Cubic Ca4Mg3Cd from first principles

Ca4Mg3Cd was built from BaMg (Pmma) by replacing 25% of the Mg by Cd in an ordered pattern, then replacing Ba by Ca.

Structure relaxed by r2SCAN in our DFT code. Relaxed separately: the hybrid HSE06 (our DFT code), PBEsol (our DFT code) and the machine-learned potential PET-OMat-S.

Computing times, on virtual CPUs of a shared Intel Xeon server
Method | k-points | One run
r2SCAN (our DFT code) | 6×6×6 | 56 s on 1 CPU
r2SCAN (VASP) | 6×6×6 | not given
PBEsol (our DFT code) | 6×6×6 | 33 s on 1 CPU
mBEEF (VASP) | 6×6×6 | not given
r2SCAN+SOC (our DFT code) | 6×6×6 | 1.7 min on 1 CPU
HSE06 (our DFT code) | 6×6×6 | 91 s on 8 CPUs
PET-OMat-S | n/a | under 1 s on 1 CPU
One run is the wall time to compute the 8-atom cell from scratch, at fixed geometry with those k-points, plus any analysis of its bands, orbitals and charges, which differs between methods.

HSE06 tends to make a metal's bands too wide and its moments too large, so a GGA is often nearer to measurement. The density of states is a broadened average over interpolated bands, and can be 20% or more from the value at the Fermi level itself.

Property | Method and value
Formation energy (eV/atom) | r2SCAN gives −0.148, HSE06 gives −0.135, PBEsol gives −0.151, PET-OMat-S gives −0.143
Volume per atom (Å³) | r2SCAN gives 30.30, HSE06 gives 30.85, PBEsol gives 29.22, PET-OMat-S gives 30.44
Bulk modulus (GPa) | PET-OMat-S gives 25
Density of states within 0.4 eV of E_F (states/eV per atom) | r2SCAN gives 0.76, HSE06 gives 0.68, PBEsol gives 0.82

It has no band gap in r2SCAN. It has none in HSE06 either.

At 0 K, PET-OMat-S finds no imaginary vibration in a supercell of 64 atoms.

The crystal is cubic (Im-3m). Its primitive cell in JSON:
{"lattice_angstrom": [[-5.5551, 3.9281, 0.0], [5.5551, 3.9281, 0.0], [0.0, -3.9281, -5.5551]], "species": ["Cd", "Mg", "Mg", "Mg", "Ca", "Ca", "Ca", "Ca"], "fractional": [[0.5, 0.25, 0.25], [0.0, 0.75, 0.25], [0.0, 0.25, 0.75], [0.5, 0.75, 0.75], [0.5, 0.25, 0.75], [0.0, 0.75, 0.75], [0.5, 0.75, 0.25], [0.0, 0.25, 0.25]]}